Relaxed structures: Y5PtTe4

Films of Y5PtTe4 with (110) faces were cut to different thicknesses. Each has the bulk's composition, and bare surfaces. Indices refer to the conventional cell of the ordered crystal (I4/mmm). The in-plane lattice was held at the bulk's, and all atoms relaxed.

Y5PtTe4 (I4/mmm), relaxed in PBEsol:
{"group": "I4/mmm", "cell": {"a": 4.21, "c": 30.705}, "sites": [["Pt", "2b", 0, 0, 0.5], ["Te", "4e", 0, 0, 0.1057], ["Te", "4e", 0, 0, 0.3094], ["Y", "2a", 0, 0, 0], ["Y", "4e", 0, 0, 0.2098], ["Y", "4e", 0, 0, 0.4133]]}

Y5PtTe4 (I4/mmm), relaxed in r2SCAN+D3(BJ):
{"group": "I4/mmm", "cell": {"a": 4.249, "c": 30.918}, "sites": [["Pt", "2b", 0, 0, 0.5], ["Te", "4e", 0, 0, 0.105], ["Te", "4e", 0, 0, 0.309], ["Y", "2a", 0, 0, 0], ["Y", "4e", 0, 0, 0.2095], ["Y", "4e", 0, 0, 0.4142]]}

The (110) surface of Y5PtTe4 (I4/mmm), 6.0 Å film, relaxed in r2SCAN:
20
Lattice="6.0425 0 0 -3.0213 15.573 0 0 0 15.9767" pbc="T T F"
Te 3.021 3.25 6.149
Te 0 6.064 6.101
Te 3.021 9.509 6.101
Te 0 12.323 6.149
Y 3.021 0 6.649
Pt 0 0 6.7
Y 0 2.846 6.747
Y 3.021 12.727 6.747
Y 3.021 6.426 6.831
Y 0 9.146 6.831
Y 0 6.426 9.146
Y 3.021 9.146 9.146
Y 3.021 2.846 9.23
Y 0 12.727 9.23
Y 0 0 9.328
Pt 3.021 0 9.276
Te 0 3.25 9.828
Te 3.021 12.323 9.828
Te 3.021 6.064 9.876
Te 0 9.509 9.876

The (110) surface of Y5PtTe4 (I4/mmm), 6.0 Å film, relaxed in PBEsol:
20
Lattice="5.9535 0 0 -2.9768 15.3526 0 0 0 15.9767" pbc="T T F"
Te 2.977 3.175 6.108
Te 0 6.029 6.127
Te 2.977 9.323 6.127
Te 0 12.177 6.108
Y 2.977 0 6.637
Pt 0 0 6.734
Y 0 2.877 6.806
Y 2.977 6.251 6.829
Y 0 9.102 6.829
Y 2.977 12.475 6.806
Y 0 6.251 9.147
Y 2.977 9.102 9.147
Pt 2.977 0 9.243
Y 2.977 2.877 9.171
Y 0 12.475 9.171
Y 0 0 9.34
Te 2.977 6.029 9.849
Te 0 9.323 9.849
Te 0 3.175 9.869
Te 2.977 12.177 9.869

The (110) surface of Y5PtTe4 (I4/mmm), 8.9 Å film, relaxed in r2SCAN:
30
Lattice="6.0425 0 0 -3.0213 15.573 0 0 0 18.9535" pbc="T T F"
Te 3.021 3.215 6.19
Te 0 6.083 6.223
Te 3.021 9.49 6.223
Te 0 12.358 6.19
Y 0 2.664 6.558
Y 3.021 6.418 6.619
Y 0 9.155 6.619
Y 3.021 12.908 6.558
Pt 0 0 6.682
Y 3.021 0 6.812
Y 0 0 9.477
Pt 3.021 0 9.477
Y 3.021 2.819 9.477
Te 0 3.356 9.477
Te 3.021 5.981 9.477
Y 0 6.508 9.477
Y 3.021 9.065 9.477
Te 0 9.592 9.477
Te 3.021 12.217 9.477
Y 0 12.754 9.477
Y 3.021 0 12.142
Pt 0 0 12.271
Y 3.021 6.418 12.335
Y 0 9.155 12.335
Y 0 2.664 12.396
Y 3.021 12.908 12.396
Te 0 6.083 12.731
Te 3.021 9.49 12.731
Te 3.021 3.215 12.764
Te 0 12.358 12.764

The (110) surface of Y5PtTe4 (I4/mmm), 8.9 Å film, relaxed in PBEsol:
30
Lattice="5.9535 0 0 -2.9768 15.3526 0 0 0 18.9535" pbc="T T F"
Te 2.977 3.148 6.202
Te 0 12.205 6.202
Te 0 5.998 6.271
Te 2.977 9.355 6.271
Y 0 2.758 6.62
Y 2.977 6.306 6.645
Y 0 9.047 6.645
Y 2.977 12.595 6.62
Pt 0 0 6.734
Y 2.977 0 6.818
Y 0 0 9.477
Pt 2.977 0 9.477
Y 2.977 2.79 9.477
Te 0 3.299 9.477
Te 2.977 5.896 9.477
Y 0 6.397 9.477
Y 2.977 8.956 9.477
Te 0 9.456 9.477
Te 2.977 12.054 9.477
Y 0 12.563 9.477
Y 2.977 0 12.135
Pt 0 0 12.219
Y 0 2.758 12.334
Y 2.977 6.306 12.308
Y 0 9.047 12.308
Y 2.977 12.595 12.334
Te 0 5.998 12.683
Te 2.977 9.355 12.683
Te 2.977 3.148 12.751
Te 0 12.205 12.751

The (110) surface of Y5PtTe4 (I4/mmm), 11.9 Å film, relaxed in r2SCAN:
40
Lattice="6.0425 0 0 -3.0213 15.573 0 0 0 21.9302" pbc="T T F"
Te 3.021 3.21 6.117
Te 0 6.077 6.081
Te 3.021 9.496 6.081
Te 0 12.363 6.117
Y 0 2.63 6.593
Y 3.021 12.943 6.593
Y 3.021 0 6.714
Y 3.021 6.419 6.66
Y 0 9.154 6.66
Pt 0 0 6.883
Y 0 6.461 9.204
Y 3.021 9.112 9.204
Y 3.021 2.805 9.337
Y 0 12.768 9.337
Pt 3.021 0 9.389
Te 0 3.31 9.501
Te 3.021 12.263 9.501
Te 3.021 6.033 9.602
Te 0 9.54 9.602
Y 0 0 9.733
Y 3.021 0 12.197
Te 0 6.033 12.328
Te 3.021 9.54 12.328
Te 3.021 3.31 12.429
Te 0 12.263 12.429
Pt 0 0 12.541
Y 0 2.805 12.593
Y 3.021 12.768 12.593
Y 3.021 6.461 12.726
Y 0 9.112 12.726
Pt 3.021 0 15.047
Y 0 0 15.216
Y 3.021 2.63 15.337
Y 0 6.419 15.271
Y 3.021 9.154 15.271
Y 0 12.943 15.337
Te 0 3.21 15.813
Te 3.021 6.077 15.849
Te 0 9.496 15.849
Te 3.021 12.363 15.813

The (110) surface of Y5PtTe4 (I4/mmm), 11.9 Å film, relaxed in PBEsol:
40
Lattice="5.9535 0 0 -2.9768 15.3526 0 0 0 21.9302" pbc="T T F"
Te 2.977 3.165 6.14
Te 0 5.976 6.142
Te 2.977 9.377 6.142
Te 0 12.188 6.14
Y 2.977 0 6.704
Y 0 2.682 6.68
Y 2.977 6.321 6.71
Y 0 9.032 6.71
Y 2.977 12.671 6.68
Pt 0 0 6.959
Y 0 6.364 9.218
Y 2.977 8.989 9.218
Y 2.977 2.779 9.316
Y 0 12.574 9.316
Pt 2.977 0 9.371
Te 0 3.254 9.568
Te 2.977 5.94 9.634
Te 0 9.412 9.634
Te 2.977 12.098 9.568
Y 0 0 9.748
Y 2.977 0 12.182
Te 0 5.94 12.296
Te 2.977 9.412 12.296
Te 2.977 3.254 12.363
Te 0 12.098 12.363
Pt 0 0 12.56
Y 0 2.779 12.614
Y 2.977 12.574 12.614
Y 2.977 6.364 12.712
Y 0 8.989 12.712
Pt 2.977 0 14.972
Y 0 0 15.226
Y 0 6.321 15.22
Y 2.977 9.032 15.22
Y 2.977 2.682 15.251
Y 0 12.671 15.251
Te 0 3.165 15.79
Te 2.977 5.976 15.789
Te 0 9.377 15.789
Te 2.977 12.188 15.79

The (110) surface of Y5PtTe4 (I4/mmm), 11.9 Å film, relaxed in r2SCAN+D3(BJ):
40
Lattice="6.0088 0 0 -3.0044 15.4593 0 0 0 21.9302" pbc="T T F"
Te 3.004 3.186 6.114
Te 0 6.021 6.084
Te 3.004 9.439 6.084
Te 0 12.273 6.114
Y 0 2.636 6.613
Y 3.004 12.824 6.613
Y 3.004 0 6.695
Y 3.004 6.37 6.674
Y 0 9.089 6.674
Pt 0 0 6.911
Y 0 6.407 9.199
Y 3.004 9.052 9.199
Y 3.004 2.793 9.329
Y 0 12.666 9.329
Pt 3.004 0 9.374
Te 0 3.277 9.521
Te 3.004 12.183 9.521
Te 3.004 5.99 9.616
Te 0 9.47 9.616
Y 0 0 9.75
Y 3.004 0 12.18
Te 0 5.99 12.315
Te 3.004 9.47 12.315
Te 3.004 3.277 12.409
Te 0 12.183 12.409
Pt 0 0 12.556
Y 0 2.793 12.601
Y 3.004 12.666 12.601
Y 3.004 6.407 12.732
Y 0 9.052 12.732
Pt 3.004 0 15.019
Y 0 0 15.235
Y 3.004 2.636 15.317
Y 0 6.37 15.256
Y 3.004 9.089 15.256
Y 0 12.824 15.317
Te 0 3.186 15.816
Te 3.004 6.021 15.846
Te 0 9.439 15.846
Te 3.004 12.273 15.816
